Relaxed structures: Fe3Sn7

One point defect at a time was put into Fe3Sn7: Fe vacancy; C interstitial. The perfect cell has 40 atoms. Its lattice was held, and the atoms relaxed.

Fe3Sn7 (Im-3m), relaxed in r2SCAN+SOC (our DFT code):
{"group": "Im-3m", "cell": {"a": 9.169}, "sites": [["Fe", "12e", 0, 0, 0.3495], ["Sn", "12d", 0, 0.25, 0.5], ["Sn", "16f", 0.1604, 0.1604, 0.1604]]}

Fe3Sn7 (Im-3m), relaxed in LDA (CP2K):
{"group": "Im-3m", "cell": {"a": 9.04}, "sites": [["Fe", "12e", 0, 0, 0.3493], ["Sn", "12d", 0, 0.25, 0.5], ["Sn", "16f", 0.1605, 0.1605, 0.1605]]}

A neutral Fe vacancy in Fe3Sn7 (Im-3m), 40-atom cell, relaxed in r2SCAN (our DFT code):
{"group": "P4mm", "cell": {"a": 9.168, "c": 9.168}, "sites": [["Fe", "1a", 0, 0, 0.6282], ["Fe", "1b", 0.5, 0.5, 0.1622], ["Fe", "1b", 0.5, 0.5, 0.8514], ["Fe", "4e", 0, 0.3475, 0.9973], ["Fe", "4f", 0.1534, 0.5, 0.5009], ["Sn", "2c", 0, 0.5, 0.2503], ["Sn", "2c", 0, 0.5, 0.753], ["Sn", "4d", 0.1605, 0.1605, 0.8323], ["Sn", "4d", 0.1647, 0.1647, 0.1491], ["Sn", "4d", 0.3369, 0.3369, 0.344], ["Sn", "4d", 0.3404, 0.3404, 0.663], ["Sn", "4e", 0, 0.2598, 0.5112], ["Sn", "4f", 0.2513, 0.5, 0.0029]]}

A neutral Fe vacancy in Fe3Sn7 (Im-3m), 40-atom cell, relaxed in PBEsol (our DFT code):
{"group": "P4mm", "cell": {"a": 9.118, "c": 9.118}, "sites": [["Fe", "1a", 0, 0, 0.6366], ["Fe", "1b", 0.5, 0.5, 0.158], ["Fe", "1b", 0.5, 0.5, 0.8504], ["Fe", "4e", 0, 0.3481, 0.9979], ["Fe", "4f", 0.1512, 0.5, 0.5002], ["Sn", "2c", 0, 0.5, 0.249], ["Sn", "2c", 0, 0.5, 0.7516], ["Sn", "4d", 0.1609, 0.1609, 0.8345], ["Sn", "4d", 0.1635, 0.1635, 0.1537], ["Sn", "4d", 0.3377, 0.3377, 0.3425], ["Sn", "4d", 0.3398, 0.3398, 0.6626], ["Sn", "4e", 0, 0.2548, 0.5085], ["Sn", "4f", 0.2513, 0.5, 0.0013]]}

A neutral Fe vacancy in Fe3Sn7 (Im-3m), 40-atom cell, relaxed in r2SCAN+SOC (our DFT code):
{"group": "P4mm", "cell": {"a": 9.169, "c": 9.169}, "sites": [["Fe", "1a", 0, 0, 0.6283], ["Fe", "1b", 0.5, 0.5, 0.1621], ["Fe", "1b", 0.5, 0.5, 0.8514], ["Fe", "4e", 0, 0.3475, 0.9973], ["Fe", "4f", 0.1535, 0.5, 0.5009], ["Sn", "2c", 0, 0.5, 0.2505], ["Sn", "2c", 0, 0.5, 0.7528], ["Sn", "4d", 0.1605, 0.1605, 0.8323], ["Sn", "4d", 0.1648, 0.1648, 0.1491], ["Sn", "4d", 0.337, 0.337, 0.3439], ["Sn", "4d", 0.3404, 0.3404, 0.663], ["Sn", "4e", 0, 0.2597, 0.5112], ["Sn", "4f", 0.2513, 0.5, 0.0029]]}

A neutral Fe vacancy in Fe3Sn7 (Im-3m), 40-atom cell, relaxed in LDA (CP2K):
{"group": "P4mm", "cell": {"a": 9.04, "c": 9.04}, "sites": [["Fe", "1a", 0, 0, 0.6354], ["Fe", "1b", 0.5, 0.5, 0.1582], ["Fe", "1b", 0.5, 0.5, 0.851], ["Fe", "4e", 0, 0.3483, 0.998], ["Fe", "4f", 0.1509, 0.5, 0.5003], ["Sn", "2c", 0, 0.5, 0.2491], ["Sn", "2c", 0, 0.5, 0.7517], ["Sn", "4d", 0.1611, 0.1611, 0.834], ["Sn", "4d", 0.164, 0.164, 0.1529], ["Sn", "4d", 0.3375, 0.3375, 0.3429], ["Sn", "4d", 0.3398, 0.3398, 0.663], ["Sn", "4e", 0, 0.255, 0.5085], ["Sn", "4f", 0.2514, 0.5, 0.0016]]}

A neutral C interstitial in Fe3Sn7 (Im-3m), 40-atom cell, relaxed in r2SCAN (our DFT code):
41
Lattice="9.168 0 0 0 0 -9.168 0 9.168 0" pbc="T T T"
Fe 3.206 0.048 -9.12
Sn 4.609 2.246 -9.142
Fe 9.166 3.204 -9.112
Sn 2.189 4.567 -9.141
Sn 6.984 4.645 -9.132
Fe 0.037 6.042 -9.128
Sn 4.448 6.903 -9.079
Fe 4.577 4.599 -7.903
Sn 1.496 1.511 -7.657
Sn 7.701 1.528 -7.64
Sn 1.475 7.749 -7.647
Sn 7.724 7.739 -7.625
Sn 4.609 0.026 -6.922
Sn 9.155 4.624 -6.805
Fe 9.166 0.056 -5.964
Sn 3.105 3.138 -6.03
Sn 6.035 3.15 -6.018
Sn 3.071 6.078 -6.048
Sn 6.008 6.106 -6.043
Sn 2.189 0.027 -4.601
Fe 4.577 1.265 -4.569
Fe 4.594 7.939 -4.61
Sn 6.984 0.036 -4.523
Sn 9.155 2.363 -4.544
Fe 1.378 4.622 -4.546
Fe 7.676 4.658 -4.51
Sn 9.15 6.903 -4.543
Fe 0.037 0.04 -3.126
Sn 3.071 3.12 -3.09
Sn 6.008 3.125 -3.062
Sn 3.101 6.032 -3.136
Sn 5.983 6.141 -3.027
Sn 4.448 0.089 -2.265
Sn 9.15 4.625 -2.265
Sn 1.475 1.521 -1.419
Sn 7.724 1.543 -1.429
Sn 1.693 7.725 -1.443
Sn 8.021 7.731 -1.437
C 5.849 7.839 -1.329
Fe 4.594 4.558 -1.229
Fe 6.045 9.16 -0.008

A neutral C interstitial in Fe3Sn7 (Im-3m), 40-atom cell, relaxed in PBEsol (our DFT code):
41
Lattice="9.1184 0 0 0 0 -9.1184 0 9.1184 0" pbc="T T T"
Fe 3.195 0.054 -9.064
Sn 4.574 2.284 -9.084
Fe 9.113 3.201 -9.068
Sn 2.242 4.539 -9.098
Sn 6.874 4.611 -9.096
Fe 0.037 5.986 -9.081
Sn 4.425 6.836 -8.999
Fe 4.556 4.581 -7.742
Sn 1.48 1.507 -7.611
Sn 7.67 1.504 -7.615
Sn 1.454 7.704 -7.607
Sn 7.671 7.672 -7.588
Sn 4.574 0.034 -6.835
Sn 9.101 4.597 -6.794
Sn 3.089 3.128 -5.991
Sn 6.013 3.13 -5.989
Sn 3.048 6.044 -6.004
Sn 5.986 6.058 -5.986
Fe 9.113 0.051 -5.917
Sn 2.242 0.02 -4.579
Fe 4.559 7.805 -4.566
Sn 6.874 0.022 -4.508
Fe 4.556 1.377 -4.538
Sn 9.101 2.324 -4.522
Fe 1.335 4.595 -4.524
Fe 7.682 4.624 -4.495
Sn 9.112 6.88 -4.523
Fe 0.037 0.038 -3.132
Sn 3.048 3.115 -3.074
Sn 5.986 3.133 -3.061
Sn 3.094 5.999 -3.12
Sn 5.979 6.11 -3.008
Sn 4.425 0.119 -2.282
Sn 9.112 4.595 -2.239
Sn 1.454 1.511 -1.414
Sn 7.671 1.53 -1.446
Sn 1.695 7.68 -1.438
Sn 7.994 7.671 -1.447
Fe 4.559 4.552 -1.314
C 5.814 7.806 -1.312
Fe 5.995 9.105 -0.014

A neutral C interstitial in Fe3Sn7 (Im-3m), 40-atom cell, relaxed in r2SCAN+SOC (our DFT code):
41
Lattice="9.1686 0 0 0 0 -9.1686 0 9.1686 0" pbc="T T T"
Fe 3.206 0.048 -9.121
Sn 4.61 2.246 -9.143
Fe 9.166 3.205 -9.112
Sn 2.19 4.567 -9.141
Sn 6.984 4.645 -9.132
Fe 0.038 6.042 -9.129
Sn 4.449 6.903 -9.08
Fe 4.579 4.599 -7.901
Sn 1.496 1.511 -7.657
Sn 7.701 1.528 -7.641
Sn 1.476 7.749 -7.647
Sn 7.725 7.74 -7.626
Sn 4.61 0.026 -6.922
Sn 9.156 4.625 -6.805
Fe 9.166 0.056 -5.963
Sn 3.107 3.138 -6.031
Sn 6.036 3.151 -6.018
Sn 3.072 6.078 -6.048
Sn 6.009 6.107 -6.044
Sn 2.19 0.027 -4.602
Fe 4.579 1.267 -4.569
Fe 4.593 7.938 -4.611
Sn 6.984 0.037 -4.523
Sn 9.156 2.364 -4.543
Fe 1.378 4.622 -4.547
Fe 7.677 4.659 -4.51
Sn 9.15 6.903 -4.543
Fe 0.038 0.04 -3.127
Sn 3.072 3.12 -3.09
Sn 6.009 3.125 -3.062
Sn 3.1 6.033 -3.136
Sn 5.982 6.141 -3.027
Sn 4.449 0.089 -2.265
Sn 9.15 4.625 -2.265
Sn 1.476 1.522 -1.419
Sn 7.725 1.543 -1.429
Sn 1.693 7.726 -1.442
Sn 8.021 7.73 -1.438
C 5.849 7.84 -1.329
Fe 4.593 4.558 -1.23
Fe 6.046 9.161 -0.008

A neutral C interstitial in Fe3Sn7 (Im-3m), 40-atom cell, relaxed in LDA (CP2K):
41
Lattice="9.0396 0 0 0 0 -9.0396 0 9.0396 0" pbc="T T T"
Fe 3.172 0.054 -8.986
Sn 4.534 2.254 -9.011
Fe 9.035 3.177 -8.987
Sn 2.21 4.505 -9.021
Sn 6.829 4.57 -9.014
Fe 0.035 5.938 -9.001
Sn 4.402 6.785 -8.929
Fe 4.517 4.541 -7.699
Sn 1.471 1.492 -7.548
Sn 7.602 1.499 -7.541
Sn 1.451 7.634 -7.534
Sn 7.616 7.615 -7.52
Sn 4.534 0.029 -6.786
Sn 9.022 4.559 -6.729
Sn 3.021 5.99 -5.952
Fe 9.035 0.053 -5.863
Sn 3.056 3.096 -5.944
Sn 5.954 3.105 -5.935
Sn 5.934 6.013 -5.949
Sn 2.21 0.019 -4.534
Sn 6.829 0.026 -4.469
Fe 4.517 1.34 -4.499
Sn 9.022 2.311 -4.481
Fe 1.32 4.556 -4.484
Fe 7.602 4.588 -4.452
Sn 9.024 6.819 -4.479
Fe 4.519 7.755 -4.533
Fe 0.035 0.039 -3.102
Sn 3.048 5.95 -3.089
Sn 3.021 3.088 -3.05
Sn 5.934 3.091 -3.027
Sn 5.899 6.045 -2.995
Sn 4.402 0.11 -2.254
Sn 9.024 4.561 -2.22
Sn 1.451 1.505 -1.405
Sn 7.616 1.52 -1.425
Sn 1.688 7.619 -1.421
Sn 7.925 7.607 -1.433
Fe 4.519 4.507 -1.285
C 5.778 7.727 -1.313
Fe 5.945 9.025 -0.015
